Relaxed structures: KCl

Films of KCl with (110) faces were cut to different thicknesses. Each has the bulk's composition, and bare surfaces. The in-plane lattice was held at the bulk's, and all atoms relaxed.

The (110) surface of KCl (Fm-3m), 6.8 Å film, relaxed in PBE (GPAW):
6
Lattice="4.4918 0 0 0 6.3523 0 0 0 17.5125" pbc="T T F"
Cl 2.246 0 6.55
K 2.246 3.176 6.615
K 0 0 8.756
Cl 0 3.176 8.756
K 2.246 3.176 10.897
Cl 2.246 0 10.963

The (110) surface of KCl (Fm-3m), 15.8 Å film, relaxed in PBE (GPAW):
14
Lattice="4.4918 0 0 0 6.3523 0 0 0 26.5375" pbc="T T F"
Cl 2.246 0 6.54
K 2.246 3.176 6.626
K 0 0 8.683
Cl 0 3.176 8.725
Cl 2.246 0 11.011
K 2.246 3.176 11.026
K 0 0 13.269
Cl 0 3.176 13.269
Cl 2.246 0 15.527
K 2.246 3.176 15.512
Cl 0 3.176 17.812
K 0 0 17.854
K 2.246 3.176 19.912
Cl 2.246 0 19.998

The (110) surface of KCl (Fm-3m), 20.3 Å film, relaxed in PBE (GPAW):
18
Lattice="4.4918 0 0 0 6.3523 0 0 0 31.05" pbc="T T F"
Cl 2.246 0 6.536
K 2.246 3.176 6.624
K 0 0 8.678
Cl 0 3.176 8.723
Cl 2.246 0 11.006
K 2.246 3.176 11.025
K 0 0 13.257
Cl 0 3.176 13.265
Cl 2.246 0 15.525
K 2.246 3.176 15.525
K 0 0 17.793
Cl 0 3.176 17.785
Cl 2.246 0 20.044
K 2.246 3.176 20.025
Cl 0 3.176 22.327
K 0 0 22.372
K 2.246 3.176 24.426
Cl 2.246 0 24.514
